Relaxed structures: ZnSiN2

One point defect at a time was put into ZnSiN2: N vacancy (next to 3 Si and 1 Zn); Zn vacancy; Si interstitial. The perfect cell has 36 atoms. Its lattice was held, and the atoms relaxed.

ZnSiN2 (P3m1), relaxed in LDA (GPAW):
{"group": "P3m1", "cell": {"a": 3.018, "c": 5.138}, "sites": [["N", "1a", 0, 0, 0.8437], ["N", "1b", "1/3", "2/3", 0.3959], ["Si", "1a", 0, 0, 0.5226], ["Zn", "1b", "1/3", "2/3", 0.9978]]}

A neutral N vacancy (next to 3 Si and 1 Zn) in ZnSiN2 (P3m1), 36-atom cell, spin-polarized, relaxed in LDA (GPAW):
{"group": "R3m", "cell": {"a": 9.055, "c": 15.413}, "sites": [["N", "3a", 0, 0, 0.421], ["N", "3a", 0, 0, 0.7585], ["N", "9b", 0.1095, 0.2189, 0.2702], ["N", "9b", 0.1103, 0.2207, 0.6084], ["N", "9b", 0.1105, 0.5553, 0.6115], ["N", "18c", 0.0057, 0.3336, 0.4235], ["Si", "9b", 0.1094, 0.5547, 0.7196], ["Si", "9b", 0.1108, 0.2216, 0.3786], ["Si", "9b", 0.1108, 0.2216, 0.7156], ["Zn", "3a", 0, 0, 0.2123], ["Zn", "3a", 0, 0, 0.5548], ["Zn", "3a", 0, 0, 0.8921], ["Zn", "18c", 0.0031, 0.3341, 0.5565]]}

A neutral Zn vacancy in ZnSiN2 (P3m1), 36-atom cell, spin-polarized, relaxed in LDA (GPAW):
{"group": "R3m", "cell": {"a": 9.055, "c": 15.413}, "sites": [["N", "3a", 0, 0, 0.0925], ["N", "3a", 0, 0, 0.4219], ["N", "3a", 0, 0, 0.7518], ["N", "9b", 0.1078, 0.5539, 0.939], ["N", "9b", 0.1098, 0.2197, 0.9421], ["N", "9b", 0.1111, 0.2222, 0.6071], ["N", "18c", 0.0016, 0.3345, 0.4236], ["Si", "9b", 0.1086, 0.2172, 0.716], ["Si", "9b", 0.1093, 0.5547, 0.0479], ["Si", "9b", 0.1103, 0.2206, 0.0489], ["Zn", "3a", 0, 0, 0.2242], ["Zn", "3a", 0, 0, 0.5561], ["Zn", "18c", 0.0082, 0.3408, 0.5565]]}

A neutral Si interstitial in ZnSiN2 (P3m1), 36-atom cell, relaxed in LDA (GPAW):
37
Lattice="4.5277 2.6141 -5.1376 0 5.2282 5.1376 4.5277 -2.6141 5.1376" pbc="T T T"
Si 4.507 2.589 -2.464
N 4.558 2.52 -0.812
Zn 7.409 0.959 -0.152
Zn 6.116 3.44 -0.157
Zn 3.039 3.433 -0.085
Zn 4.583 6.108 -0.085
Zn 4.678 0.839 0.051
N 2.951 0.039 0.433
Zn 0.595 1.399 0.396
N 2.961 3.322 1.881
N 6.198 3.393 1.901
N 4.64 6.231 1.881
N 7.564 0.845 1.965
N 1.316 0.983 2.12
N 4.672 1.014 2.069
Si 3.015 0.002 2.232
Si 6.007 -0.012 2.497
Si 7.603 2.581 2.597
Si 4.616 2.742 2.614
Si 3.607 4.888 2.607
Si 5.97 5.088 2.614
Si 1.52 2.645 2.674
N 3.088 -0.04 4.024
Si 2.171 5.717 4.133
N 6.28 -0.358 4.168
N 1.606 2.635 4.326
N 4.613 2.613 4.29
N 7.637 2.562 4.259
N 6.08 5.155 4.29
Zn 4.383 0.946 4.985
Zn 6.136 3.428 5.097
Zn 3.122 3.372 5.188
N 5.767 3.641 6.968
N 4.559 0.869 7.103
N 2.967 3.289 7.206
Si 4.524 2.646 7.634
N 4.959 2.583 9.305
